Relaxed structures: WMoSe3Te

In WMoSe3Te, every W atom was replaced by V or Ta. Each began in the structure of WMoSe3Te, and the atoms and the lattice relaxed within its symmetry.

VMoSe3Te (P3m1), spin-polarized, relaxed in rev-vdW-DF2 (VASP):
{"group": "P3m1", "cell": {"a": 3.368, "c": 13.118}, "sites": [["Mo", "1a", 0, 0, 0.7568], ["Se", "1a", 0, 0, 0.1189], ["Se", "1c", "2/3", "1/3", 0.6305], ["Se", "1c", "2/3", "1/3", 0.8828], ["Te", "1a", 0, 0, 0.3767], ["V", "1c", "2/3", "1/3", 0.2344]]}

VMoSe3Te (P3m1), held on the lattice of WMoSe3Te, spin-polarized, relaxed in rev-vdW-DF2 (VASP):
{"group": "P3m1", "cell": {"a": 3.361, "c": 13.303}, "sites": [["Mo", "1a", 0, 0, 0.757], ["Se", "1a", 0, 0, 0.1199], ["Se", "1c", "2/3", "1/3", 0.6322], ["Se", "1c", "2/3", "1/3", 0.8816], ["Te", "1a", 0, 0, 0.375], ["V", "1c", "2/3", "1/3", 0.2342]]}
